Computed properties of Cu2SiTe4 (I-42m)

Cu2SiTe4 was modelled from Cu2SiSe4 (I-42m) by replacing Se by Te.

The geometry is from r2SCAN (VASP, 500 eV cutoff) under symmetry constraints. Single-point runs followed with the hybrid HSE06 (VASP). Values from PBEsol (GPAW) and the machine-learned potential MACE-MPA-0 follow a separate relaxation.

Computing times, on virtual CPUs of a shared Intel Xeon server
Method | k-points | One run
r2SCAN (VASP) | 9×9×9 | not given
r2SCAN (GPAW) | 9×9×9 | 4.8 min on 8 CPUs
PBEsol (GPAW) | 9×9×9 | 3.1 min on 4 CPUs
HSE06 (VASP) | 8×8×8 | not given
MACE-MPA-0 | n/a | under 1 s on 1 CPU
One run is the wall time to compute the 7-atom cell from scratch, at fixed geometry with those k-points, plus any analysis of its bands, orbitals and charges, which differs between methods. HSE06 (VASP) takes its exact exchange from every second k-point along each axis.

HSE06 tends to make a metal's bands too wide and its moments too large, so a GGA is often nearer to measurement. The density of states is a broadened average over interpolated bands, and can be 20% or more from the value at the Fermi level itself.

data_Cu2SiTe4
_symmetry_space_group_name_H-M 'I-42m'
_symmetry_Int_Tables_number 121
_cell_length_a 5.925
_cell_length_b 5.925
_cell_length_c 11.039
_cell_angle_alpha 90
_cell_angle_beta 90
_cell_angle_gamma 90
loop_
_atom_site_label
_atom_site_fract_x
_atom_site_fract_y
_atom_site_fract_z
Si1 0 0 0
Cu1 0 0.5 0.25
Te1 0.2581 0.2581 0.1209

Formation energy (eV/atom): r2SCAN gives −0.072, PBEsol gives −0.014, MACE-MPA-0 gives −0.066
Volume per atom (Å³): r2SCAN gives 27.68, PBEsol gives 26.26, MACE-MPA-0 gives 28.30
Bulk modulus (GPa): MACE-MPA-0 gives 25
Density of states at E_F (states/eV per atom): r2SCAN gives 0.62, HSE06 gives 0.51, PBEsol gives 0.58

It has no band gap in r2SCAN, and the states at the Fermi level are mainly Te p and Cu d. It has none in HSE06 either.

At 0 K, MACE-MPA-0 finds no imaginary vibration in a supercell of 56 atoms.